Relaxed structures: GeSi2N4

In GeSi2N4, one N atom in 16 (site 5 of 8) was replaced by C or O. All runs used one cell of 28 atoms, in which the atoms and the lattice relaxed.

C substituting for N (site 5 of 8) in GeSi2N4 (Pm), 1 in 16, spin-polarized, relaxed in PBEsol:
28
Lattice="0 -5.9703 0 7.8078 0 0.0063 -3.8984 2.9852 6.7318" pbc="T T T"
N 5.296 -2.99 0.21
N 5.296 0.004 0.21
Si 5.294 -4.478 1.144
Si 5.271 -1.493 1.151
Si 2.31 -4.478 1.618
Si 2.311 -1.493 1.619
N -1.089 -4.478 2.132
N 1.519 -2.986 2.078
N -1.084 -1.493 2.099
N 1.519 0.001 2.078
N 3.935 -4.478 2.211
N 3.918 -1.493 2.257
Ge -0.223 -2.98 2.706
Ge -0.223 -0.005 2.706
Si 4.164 1.493 3.929
Si 4.103 -1.493 3.996
N 4.942 -2.978 4.428
N 4.942 -0.007 4.428
N 0.044 -2.957 4.517
N 0.044 -0.028 4.517
C 2.512 1.493 4.707
N 2.517 -1.493 4.763
Si 1.646 -2.952 5.197
Si 1.646 -0.033 5.197
Ge -1.436 -2.981 5.593
Ge -1.436 -0.004 5.593
N -1.521 -1.493 6.627
N -1.488 1.493 6.626

O substituting for N (site 5 of 8) in GeSi2N4 (Pm), 1 in 16, relaxed in PBEsol:
28
Lattice="0 -5.9819 0 7.7851 0 0.0397 -3.8581 2.9909 6.7255" pbc="T T T"
N 5.308 -2.988 0.227
N 5.308 -0.003 0.227
Si 5.275 -4.486 1.171
Si 5.277 -1.495 1.177
Si 2.303 -4.486 1.613
Si 2.309 -1.495 1.611
N -1.094 -4.486 2.138
N 1.523 -2.992 2.066
N -1.085 -1.495 2.131
N 1.523 0.001 2.066
N 3.911 -4.486 2.262
N 3.917 -1.495 2.264
Ge -0.21 -2.991 2.703
Ge -0.21 0 2.703
Si 4.11 -1.495 3.996
Si 4.153 1.495 3.973
N 0.09 -3.001 4.517
N 4.893 -2.997 4.49
N 0.09 0.01 4.517
N 4.893 0.007 4.49
N 2.538 -1.495 4.763
O 2.533 1.495 4.771
Si 1.663 -2.93 5.214
Si 1.663 -0.061 5.214
Ge -1.408 -2.984 5.585
Ge -1.408 -0.007 5.585
N -1.436 -1.495 6.627
N -1.454 1.495 6.613
